Hexagonal Li2CuSb from first principles

This crystal was modelled from Li2CuP (P63/mmc) by replacing P by Sb.

VASP relaxed the cell in PBEsol, with PBE PAW potentials (Li_sv, Cu, Sb), a 520 eV cutoff, Gaussian smearing of 0.1 eV. A copy was also relaxed with the machine-learned potential PET-OMAD-S and LDA (Quantum ESPRESSO).

Computing times, on virtual CPUs of a shared Intel Xeon server
Method | k-points | One run
PBEsol (VASP) | 11×11×5 | not given
LDA (Quantum ESPRESSO) | 11×11×5 | 2.2 min on 4 CPUs
rSCAN (GPAW) | 11×11×5 | not given
PET-OMAD-S | n/a | under 1 s on 1 CPU
One run is the wall time to compute the 8-atom cell from scratch, at fixed geometry with those k-points, plus any analysis of its bands, orbitals and charges, which differs between methods.

The thermal expansion is from quasi-harmonic theory to first order, for the perfect crystal. Against 85 measured crystals, PBEsol's mean coefficient was typically 8% off in insulators and 12% in metals, mostly too low, and one time in ten a quarter off or more. The phonons were computed in supercells, with k-meshes of their own and a smearing of 0.3 eV. The heat capacity is that of harmonic phonons and any free electrons at the static lattice, with the work of expansion. Against 97 measured crystals, PBEsol's heat capacity was typically 1.5% off, and one time in ten 5% or more.

Hexagonal, P63/mmc (No. 194), with a = 4.404 Å, c = 8.407 Å
Li 4f (1/3, 2/3, 0.088)
Sb 2d (2/3, 1/3, 1/4)
Cu 2b (0, 0, 1/4)

At 0 K, PBEsol finds no imaginary vibration at the zone centre, though PET-OMAD-S finds it unstable, with imaginary vibration at the zone centre (down to 105i cm⁻¹).

Method | Formation energy (eV/atom) | Volume per atom (Å³) | Mean linear thermal expansion coefficient at 300 K (10⁻⁶/K) | Heat capacity at constant pressure at 300 K (J/(K·mol of atoms))
PBEsol | −0.414 | 17.65 | 16.4 | 23.1
PET-OMAD-S | −0.413 | 17.66 | n/a | n/a
LDA | −0.438 | 16.76 | n/a | n/a

It has no band gap in PBEsol, and the states at the Fermi level are mainly Sb p and Cu d.